Relaxed structures: Sr2SbNbO6

In Sr2SbNbO6, every Sb atom was replaced by P, As or Bi. Each began in the structure of Sr2SbNbO6, and the atoms and the lattice relaxed within its symmetry.

Sr2SbNbO6 (P4/mmm), unstable to distortion according to a learned potential, relaxed in PBE (VASP):
{"group": "P4/mmm", "cell": {"a": 4.184, "c": 8.357}, "sites": [["Nb", "1b", 0, 0, 0.5], ["O", "2e", 0, 0.5, 0.5], ["O", "2f", 0, 0.5, 0], ["O", "2g", 0, 0, 0.2669], ["Sb", "1a", 0, 0, 0], ["Sr", "2h", 0.5, 0.5, 0.2529]]}

Sr2AsNbO6 (P4/mmm), held on the lattice of Sr2SbNbO6, relaxed in PBE (VASP):
{"group": "P4/mmm", "cell": {"a": 4.184, "c": 8.357}, "sites": [["As", "1a", 0, 0, 0], ["Nb", "1b", 0, 0, 0.5], ["O", "2e", 0, 0.5, 0.5], ["O", "2f", 0, 0.5, 0], ["O", "2g", 0, 0, 0.2655], ["Sr", "2h", 0.5, 0.5, 0.2273]]}
